Relaxed structures: Pb2AlTaO6

In Pb2AlTaO6, every Ta atom was replaced by Nb or Bi. Each began in the structure of Pb2AlTaO6, and the atoms and the lattice relaxed within its symmetry.

Pb2AlTaO6 (P4/mmm), relaxed in LDA (VASP):
{"group": "P4/mmm", "cell": {"a": 3.919, "c": 7.75}, "sites": [["Al", "1c", 0.5, 0.5, 0], ["O", "2e", 0, 0.5, 0.5], ["O", "2f", 0, 0.5, 0], ["O", "2h", 0.5, 0.5, 0.2452], ["Pb", "2g", 0, 0, 0.2162], ["Ta", "1d", 0.5, 0.5, 0.5]]}

Pb2AlTaO6 (P4/mmm), relaxed in LAK (VASP):
{"group": "P4/mmm", "cell": {"a": 3.975, "c": 7.886}, "sites": [["Al", "1c", 0.5, 0.5, 0], ["O", "2e", 0, 0.5, 0.5], ["O", "2f", 0, 0.5, 0], ["O", "2h", 0.5, 0.5, 0.2462], ["Pb", "2g", 0, 0, 0.2153], ["Ta", "1d", 0.5, 0.5, 0.5]]}

Pb2AlNbO6 (P4/mmm), relaxed in LDA (VASP):
{"group": "P4/mmm", "cell": {"a": 3.915, "c": 7.736}, "sites": [["Al", "1c", 0.5, 0.5, 0], ["Nb", "1d", 0.5, 0.5, 0.5], ["O", "2e", 0, 0.5, 0.5], ["O", "2f", 0, 0.5, 0], ["O", "2h", 0.5, 0.5, 0.2456], ["Pb", "2g", 0, 0, 0.2174]]}

Pb2AlNbO6 (P4/mmm), relaxed in LAK (VASP):
{"group": "P4/mmm", "cell": {"a": 4.001, "c": 7.893}, "sites": [["Al", "1c", 0.5, 0.5, 0], ["Nb", "1d", 0.5, 0.5, 0.5], ["O", "2e", 0, 0.5, 0.5], ["O", "2f", 0, 0.5, 0], ["O", "2h", 0.5, 0.5, 0.2437], ["Pb", "2g", 0, 0, 0.2147]]}

Pb2AlBiO6 (P4/mmm), unstable to distortion according to a learned potential, relaxed in LAK (VASP):
{"group": "P4/mmm", "cell": {"a": 4.08, "c": 8.026}, "sites": [["Al", "1c", 0.5, 0.5, 0], ["Bi", "1d", 0.5, 0.5, 0.5], ["O", "2e", 0, 0.5, 0.5], ["O", "2f", 0, 0.5, 0], ["O", "2h", 0.5, 0.5, 0.2356], ["Pb", "2g", 0, 0, 0.2107]]}

Pb2AlBiO6 (P4/mmm), held on the lattice of Pb2AlTaO6, relaxed in LDA (VASP):
{"group": "P4/mmm", "cell": {"a": 3.919, "c": 7.75}, "sites": [["Al", "1c", 0.5, 0.5, 0], ["Bi", "1d", 0.5, 0.5, 0.5], ["O", "2e", 0, 0.5, 0.5], ["O", "2f", 0, 0.5, 0], ["O", "2h", 0.5, 0.5, 0.236], ["Pb", "2g", 0, 0, 0.2133]]}

Pb2AlBiO6 (P4/mmm), held on the lattice of Pb2AlTaO6, relaxed in LAK (VASP):
{"group": "P4/mmm", "cell": {"a": 3.975, "c": 7.886}, "sites": [["Al", "1c", 0.5, 0.5, 0], ["Bi", "1d", 0.5, 0.5, 0.5], ["O", "2e", 0, 0.5, 0.5], ["O", "2f", 0, 0.5, 0], ["O", "2h", 0.5, 0.5, 0.2363], ["Pb", "2g", 0, 0, 0.2123]]}
